In4GaN5 (I-4m2)

In4GaN5 was built from In4BN5 (I-4m2; itself made from InN by substitution) by replacing B by Ga.

VASP relaxed the cell in r2SCAN, with PBE PAW potentials (N, Ga_d, In_d), a 520 eV cutoff, Gaussian smearing of 0.02 eV. That geometry also served for the hybrid HSE06 (VASP). A copy was also relaxed with PBEsol (VASP).

Computing times, on virtual CPUs of a shared AMD EPYC server
Method | k-points | One run
r2SCAN (VASP) | 8×8×8 | 3.1 min on 6 CPUs
PBEsol (VASP) | 8×8×8 | 2.4 min on 2 CPUs
MN15-L (VASP) | 8×8×8 | 19 min on 6 CPUs
r2SCAN+rVV10 (VASP) | 8×8×8 | 3.7 min on 8 CPUs
HSE06 (VASP) | 4×4×4 | 9.5 min on 16 CPUs
One run is the wall time to compute the 10-atom cell from scratch, at fixed geometry with those k-points, plus any analysis of its bands, orbitals and charges, which differs between methods.

Optical values are for the mean permittivity over polarisations, from direct transitions, broadened by 0.1 eV or more, and lack excitons, local fields and phonons. They have a k-mesh of their own (12×12×12), which can leave them a few per cent off. The onset of absorption is not the band gap. In tests on known crystals, it was typically 23% too low in PBEsol and 8% too low in r2SCAN.

The crystal is tetragonal (I-4m2). Its primitive cell in JSON:
{"lattice_angstrom": [[0.0, -3.4586, 0.0], [-3.4586, 0.0, 0.0], [1.7293, -1.7293, -12.3166]], "species": ["Ga", "N", "N", "N", "N", "N", "In", "In", "In", "In"], "fractional": [[0.0, 0.0, 0.0], [0.9591, 0.5409, 0.0817], [0.3545, 0.1455, 0.291], [0.75, 0.75, 0.5], [0.1455, 0.3545, 0.709], [0.5409, 0.9591, 0.9183], [0.5933, 0.4067, 0.8135], [0.4067, 0.5933, 0.1865], [0.8023, 0.1977, 0.3955], [0.1977, 0.8023, 0.6045]]}

At 0 K, the machine-learned potential PET-OMat-S finds no imaginary vibration in a supercell of 40 atoms.

Method | Band gap (eV) | Formation energy (eV/atom) | Volume per atom (Å³) | Onset of strong absorption (10 per μm), in eV
r2SCAN | 0.12 | −0.194 | 14.73 | 2.01
HSE06 | 0.79 | n/a | n/a | n/a
PBEsol | 0.00 | −0.110 | 14.61 | n/a

The r2SCAN gap is so narrow that the bands may be crossed or inverted. The tight-binding model GFN1-xTB disagrees on the volume per atom, giving 16.31 Å³.